Relaxed structures: Ag2PbSnS2Se2

In Ag2PbSnS2Se2, every Sn atom was replaced by Si, Ti, Ge or Zr. Each began in the structure of Ag2PbSnS2Se2, and the atoms and the lattice relaxed within its symmetry.

Ag2PbSnS2Se2 (C2), relaxed in PBEsol (our DFT code):
{"group": "C2", "cell": {"a": 10.582, "b": 7.029, "c": 6.878, "beta": 129.36}, "sites": [["Ag", "4c", 0.1799, 0.9695, 0.2032], ["Pb", "2a", 0, 0.4665, 0], ["S", "4c", 0.1586, 0.2251, 0.4292], ["Se", "4c", 0.1815, 0.8122, 0.874], ["Sn", "2b", 0, 0.0348, 0.5]]}

Ag2PbSnS2Se2 (C2), relaxed in HSE06 (our DFT code):
{"group": "C2", "cell": {"a": 10.915, "b": 7.373, "c": 6.878, "beta": 128.88}, "sites": [["Ag", "4c", 0.2089, 0.0261, 0.184], ["Pb", "2a", 0, 0.5545, 0], ["S", "4c", 0.1463, 0.7839, 0.8751], ["Se", "4c", 0.1841, 0.172, 0.4978], ["Sn", "2b", 0, 0.9667, 0.5]]}

Ag2PbSnS2Se2 (C2), relaxed in LDA (CP2K):
{"group": "C2", "cell": {"a": 10.525, "b": 6.866, "c": 6.853, "beta": 129.49}, "sites": [["Ag", "4c", 0.1784, 0.9659, 0.1998], ["Pb", "2a", 0, 0.4707, 0], ["S", "4c", 0.157, 0.2277, 0.4273], ["Se", "4c", 0.1838, 0.8103, 0.8704], ["Sn", "2b", 0, 0.0365, 0.5]]}

Ag2PbSiS2Se2 (C2), relaxed in r2SCAN (our DFT code):
{"group": "C2", "cell": {"a": 10.515, "b": 6.909, "c": 6.759, "beta": 128.68}, "sites": [["Ag", "4c", 0.1874, 0.9656, 0.209], ["Pb", "2a", 0, 0.4649, 0], ["S", "4c", 0.1372, 0.2093, 0.4317], ["Se", "4c", 0.1661, 0.832, 0.8351], ["Si", "2b", 0, 0.0361, 0.5]]}

Ag2PbSiS2Se2 (C2), relaxed in HSE06 (our DFT code):
{"group": "C2", "cell": {"a": 10.696, "b": 6.937, "c": 6.689, "beta": 127.91}, "sites": [["Ag", "4c", 0.2281, 0.9725, 0.2469], ["Pb", "2a", 0, 0.4589, 0], ["S", "4c", 0.1282, 0.2052, 0.4173], ["Se", "4c", 0.169, 0.8343, 0.8342], ["Si", "2b", 0, 0.0321, 0.5]]}

Ag2PbSiS2Se2 (C2), relaxed in LDA (CP2K):
{"group": "C2", "cell": {"a": 10.336, "b": 6.558, "c": 6.687, "beta": 128.82}, "sites": [["Ag", "4c", 0.181, 0.957, 0.2014], ["Pb", "2a", 0, 0.4866, 0], ["S", "4c", 0.1375, 0.216, 0.4272], ["Se", "4c", 0.1725, 0.8225, 0.8373], ["Si", "2b", 0, 0.0373, 0.5]]}

Ag2PbTiS2Se2 (C2), unstable to distortion according to a learned potential, relaxed in r2SCAN (our DFT code):
{"group": "C2", "cell": {"a": 10.447, "b": 7.25, "c": 6.649, "beta": 127.93}, "sites": [["Ag", "4c", 0.1746, 0.977, 0.2063], ["Pb", "2a", 0, 0.4529, 0], ["S", "4c", 0.1491, 0.2182, 0.4437], ["Se", "4c", 0.171, 0.822, 0.8556], ["Ti", "2b", 0, 0.0275, 0.5]]}

Ag2PbTiS2Se2 (C2), unstable to distortion according to a learned potential, relaxed in HSE06 (our DFT code) (doubtful: it relaxed to a cell whose proportions differ from the given one's by over 8%):
{"group": "C2", "cell": {"a": 10.374, "b": 7.825, "c": 6.544, "beta": 126.97}, "sites": [["Ag", "4c", 0.1629, 0.9373, 0.242], ["Pb", "2a", 0, 0.4358, 0], ["S", "4c", 0.146, 0.215, 0.42], ["Se", "4c", 0.1648, 0.8629, 0.8567], ["Ti", "2b", 0, 0.0487, 0.5]]}

Ag2PbTiS2Se2 (C2), unstable to distortion according to a learned potential, relaxed in LDA (CP2K):
{"group": "C2", "cell": {"a": 9.935, "b": 6.806, "c": 6.507, "beta": 125.25}, "sites": [["Ag", "4c", 0.1645, 0.982, 0.2011], ["Pb", "2a", 0, 0.4611, 0], ["S", "4c", 0.1539, 0.2329, 0.4587], ["Se", "4c", 0.164, 0.8026, 0.8552], ["Ti", "2b", 0, 0.0188, 0.5]]}

Ag2PbGeS2Se2 (C2), relaxed in r2SCAN (our DFT code):
{"group": "C2", "cell": {"a": 10.605, "b": 7.012, "c": 6.812, "beta": 129.0}, "sites": [["Ag", "4c", 0.1866, 0.9665, 0.2088], ["Ge", "2b", 0, 0.0361, 0.5], ["Pb", "2a", 0, 0.4622, 0], ["S", "4c", 0.1425, 0.2133, 0.4289], ["Se", "4c", 0.1711, 0.8284, 0.8463]]}

Ag2PbGeS2Se2 (C2), relaxed in HSE06 (our DFT code):
{"group": "C2", "cell": {"a": 10.789, "b": 7.061, "c": 6.742, "beta": 128.22}, "sites": [["Ag", "4c", 0.2212, 0.9707, 0.2422], ["Ge", "2b", 0, 0.0329, 0.5], ["Pb", "2a", 0, 0.4568, 0], ["S", "4c", 0.1337, 0.2099, 0.4155], ["Se", "4c", 0.1745, 0.8319, 0.845]]}

Ag2PbGeS2Se2 (C2), relaxed in LDA (CP2K):
{"group": "C2", "cell": {"a": 10.412, "b": 6.636, "c": 6.731, "beta": 129.05}, "sites": [["Ag", "4c", 0.1806, 0.9572, 0.2014], ["Ge", "2b", 0, 0.0379, 0.5], ["Pb", "2a", 0, 0.4847, 0], ["S", "4c", 0.1425, 0.22, 0.4238], ["Se", "4c", 0.1771, 0.8189, 0.8472]]}

Ag2PbZrS2Se2 (C2), relaxed in r2SCAN (our DFT code):
{"group": "C2", "cell": {"a": 10.512, "b": 7.532, "c": 6.732, "beta": 128.21}, "sites": [["Ag", "4c", 0.1747, 0.0136, 0.1517], ["Pb", "2a", 0, 0.5559, 0], ["S", "4c", 0.1608, 0.784, 0.8767], ["Se", "4c", 0.1845, 0.1822, 0.4903], ["Zr", "2b", 0, 0.9697, 0.5]]}

Ag2PbZrS2Se2 (C2), relaxed in HSE06 (our DFT code) (doubtful: it relaxed to a cell whose proportions differ from the given one's by over 8%):
{"group": "C2", "cell": {"a": 10.395, "b": 7.765, "c": 6.708, "beta": 126.61}, "sites": [["Ag", "4c", 0.1826, 0.0172, 0.1574], ["Pb", "2a", 0, 0.5665, 0], ["S", "4c", 0.1562, 0.7907, 0.8772], ["Se", "4c", 0.1887, 0.1694, 0.4994], ["Zr", "2b", 0, 0.9641, 0.5]]}

Ag2PbZrS2Se2 (C2), relaxed in LDA (CP2K):
{"group": "C2", "cell": {"a": 9.976, "b": 6.94, "c": 6.631, "beta": 125.53}, "sites": [["Ag", "4c", 0.1634, 0.99, 0.198], ["Pb", "2a", 0, 0.4547, 0], ["S", "4c", 0.1638, 0.2399, 0.4589], ["Se", "4c", 0.1686, 0.7931, 0.8758], ["Zr", "2b", 0, 0.0143, 0.5]]}

Ag2PbTiS2Se2 (C2), held on the lattice of Ag2PbSnS2Se2, relaxed in PBEsol (our DFT code):
{"group": "C2", "cell": {"a": 10.581, "b": 7.029, "c": 6.878, "beta": 129.35}, "sites": [["Ag", "4c", 0.1755, 0.9805, 0.2033], ["Pb", "2a", 0, 0.4506, 0], ["S", "4c", 0.1539, 0.2163, 0.4506], ["Se", "4c", 0.1724, 0.8213, 0.8608], ["Ti", "2b", 0, 0.0281, 0.5]]}

Ag2PbTiS2Se2 (C2), held on the lattice of Ag2PbSnS2Se2, relaxed in r2SCAN (our DFT code):
{"group": "C2", "cell": {"a": 10.773, "b": 7.283, "c": 6.939, "beta": 129.68}, "sites": [["Ag", "4c", 0.1806, 0.9747, 0.2089], ["Pb", "2a", 0, 0.4412, 0], ["S", "4c", 0.1483, 0.2121, 0.4394], ["Se", "4c", 0.1731, 0.8335, 0.8569], ["Ti", "2b", 0, 0.0331, 0.5]]}

Ag2PbTiS2Se2 (C2), held on the lattice of Ag2PbSnS2Se2, relaxed in HSE06 (our DFT code):
{"group": "C2", "cell": {"a": 10.908, "b": 7.383, "c": 6.878, "beta": 128.93}, "sites": [["Ag", "4c", 0.2014, 0.036, 0.1682], ["Pb", "2a", 0, 0.5617, 0], ["S", "4c", 0.1385, 0.7907, 0.8579], ["Se", "4c", 0.1759, 0.154, 0.4989], ["Ti", "2b", 0, 0.962, 0.5]]}

Ag2PbTiS2Se2 (C2), held on the lattice of Ag2PbSnS2Se2, relaxed in LDA (CP2K):
{"group": "C2", "cell": {"a": 10.526, "b": 6.867, "c": 6.852, "beta": 129.49}, "sites": [["Ag", "4c", 0.1761, 0.9824, 0.1995], ["Pb", "2a", 0, 0.4547, 0], ["S", "4c", 0.1526, 0.2193, 0.4509], ["Se", "4c", 0.1752, 0.8151, 0.8591], ["Ti", "2b", 0, 0.0264, 0.5]]}
